Computed properties of Pt3Zn3Ga2 (Pmm2)

The starting structure is that of Ag3Sn (Pmmn), with Ag replaced by equal parts of Pt and Zn and Sn replaced by Ga in one ordered arrangement.

Method
We optimised the atoms and lattice with plane-wave PBE in GPAW, keeping the symmetry. For comparison we relaxed it with the machine-learned potential SevenNet-l3i5.

Computing times, on virtual CPUs of a shared server
Method | k-points | One run
PBE (GPAW) | 9×7×8 | 1.7 min on 6 CPUs
r2SCAN (GPAW) | 9×7×8 | 4.6 min on 8 CPUs
SevenNet-l3i5 | n/a | under 1 s on 1 CPU
One run is the wall time to compute the 8-atom cell from scratch, at fixed geometry with those k-points, plus any analysis of its bands, orbitals and charges, which differs between methods.

A machine-learned potential finds that this structure, once disturbed, distorts and gains at least 44 meV per atom. The density of states is a broadened average over interpolated bands, and can be 20% or more from the value at the Fermi level itself.

Structure
The crystal is orthorhombic, Pmm2 (No. 25), with a = 4.582 Å, b = 5.679 Å, c = 4.660 Å. Its sites are Zn 1b (0, 1/2, 0.344), 2h (1/2, 0.247, 0.148); Ga 1a (0, 0, 0.354), 1d (1/2, 1/2, 0.662); Pt 1c (1/2, 0, 0.622), 2g (0, 0.254, 0.861).

Properties
Method | Formation energy (eV/atom) | Volume per atom (Å³) | Density of states at E_F (states/eV per atom)
PBE | −0.374 | 15.16 | 0.42
SevenNet-l3i5 | −0.451 | 15.22 | n/a

It has no band gap in PBE.

Stability
At 0 K, SevenNet-l3i5 finds it unstable against strain.